Relaxed structures: RuSe2

A uniaxial stress strained RuSe2 along [010]. Positive strain is tensile. The atoms and the rest of the lattice relaxed, so that the only stress is the imposed one.

RuSe2 (Pnnm), -0.8% uniaxial strain along [010], relaxed in PBEsol (VASP):
{"group": "Pnnm", "cell": {"a": 4.855, "b": 5.89, "c": 3.753}, "sites": [["Ru", "2a", 0, 0, 0], ["Se", "4g", 0.2124, 0.3734, 0]]}

RuSe2 (Pnnm), -1.6% uniaxial strain along [010], relaxed in PBEsol (VASP):
{"group": "Pnnm", "cell": {"a": 4.865, "b": 5.843, "c": 3.758}, "sites": [["Ru", "2a", 0, 0, 0], ["Se", "4g", 0.2129, 0.3741, 0]]}

RuSe2 (Pnnm), -2.4% uniaxial strain along [010], relaxed in PBEsol (VASP):
{"group": "Pnnm", "cell": {"a": 4.876, "b": 5.795, "c": 3.763}, "sites": [["Ru", "2a", 0, 0, 0], ["Se", "4g", 0.2135, 0.3748, 0]]}

RuSe2 (Pnnm), -2.4% uniaxial strain along [010], other dimensions held, relaxed in PBEsol (VASP):
{"group": "Pnnm", "cell": {"a": 4.845, "b": 5.795, "c": 3.748}, "sites": [["Ru", "2a", 0, 0, 0], ["Se", "4g", 0.2129, 0.3746, 0]]}
